Relaxed structures: Ti6Ga2C

In Ti6Ga2C, a fraction x of the Ga atoms was replaced by Al. Every composition used one cell of 9 atoms with 2 of these sites, and the atoms and the lattice relaxed.

Ti6Ga2C (Fm-3m), spin-polarized, relaxed in mBEEF (VASP) (doubtful):
{"group": "Fm-3m", "cell": {"a": 8.17}, "sites": [["C", "4a", 0, 0, 0], ["Ga", "8c", 0.25, 0.25, 0.25], ["Ti", "24e", 0, 0, 0.255]]}

Ti6AlGaC (F-43m), spin-polarized, relaxed in r2SCAN (VASP):
{"group": "F-43m", "cell": {"a": 8.208}, "sites": [["Al", "4d", 0.25, 0.25, 0.75], ["C", "4a", 0, 0, 0], ["Ga", "4c", 0.25, 0.25, 0.25], ["Ti", "24f", 0, 0, 0.255]]}

Ti6AlGaC (F-43m), spin-polarized, relaxed in mBEEF (VASP):
{"group": "F-43m", "cell": {"a": 8.183}, "sites": [["Al", "4c", 0.25, 0.25, 0.25], ["C", "4a", 0, 0, 0], ["Ga", "4d", 0.25, 0.25, 0.75], ["Ti", "24f", 0, 0, 0.2556]]}

Ti6Al2C (Fm-3m), spin-polarized, relaxed in mBEEF (VASP):
{"group": "Fm-3m", "cell": {"a": 8.198}, "sites": [["Al", "8c", 0.25, 0.25, 0.25], ["C", "4a", 0, 0, 0], ["Ti", "24e", 0, 0, 0.2561]]}
